Tetragonal Ca2SnPb2 from first principles

Ca2SnPb2 was modelled from Ca2SnGe2 (P4/mbm) by replacing Ge by Pb.

r2SCAN: meta-GGA DFT (VASP), gave the structure
PBEsol: plane-wave DFT (VASP), relaxed for itself
MACE-MPA-0: machine-learned potential, relaxed for itself

Computing times, on virtual CPUs of a shared Intel Xeon server
Method | k-points | One run
r2SCAN (VASP) | 4×4×7 | not given
r2SCAN (GPAW) | 4×4×7 | 7.2 min on 8 CPUs
PBEsol (VASP) | 4×4×7 | not given
SCAN (VASP) | 4×4×7 | not given
MACE-MPA-0 | n/a | under 1 s on 1 CPU
One run is the wall time to compute the 10-atom cell from scratch, at fixed geometry with those k-points, plus any analysis of its bands, orbitals and charges, which differs between methods.

A machine-learned potential finds that this structure, once disturbed, distorts and gains at least 16 meV per atom. The density of states is a broadened average over interpolated bands, and can be 20% or more from the value at the Fermi level itself.

The crystal is tetragonal (P4/mbm). Its primitive cell in extended XYZ format, in Å:
10
Lattice="8.0264 0 0 0 8.0264 0 0 0 4.762" pbc="T T T"
Ca 5.385 1.372 2.381
Ca 2.642 6.655 2.381
Ca 1.372 2.642 2.381
Ca 6.655 5.385 2.381
Pb 1.073 5.086 0
Pb 6.953 2.94 0
Pb 5.086 6.953 0
Pb 2.94 1.073 0
Sn 4.013 4.013 0
Sn 0 0 0

Property | Method and value
Formation energy (eV/atom) | r2SCAN gives −0.514, PBEsol gives −0.460, MACE-MPA-0 gives −0.412
Volume per atom (Å³) | r2SCAN gives 30.68, PBEsol gives 29.81, MACE-MPA-0 gives 31.04
Density of states at E_F (states/eV per atom) | r2SCAN gives 0.48, PBEsol gives 0.50

It has no band gap in r2SCAN. With 5×5×9 k-points in place of 4×4×7, r2SCAN gives a density of states at E_F of 0.42 states/eV per atom.

At 0 K, local-orbital LDA in the program CP2K finds almost no stiffness against one strain.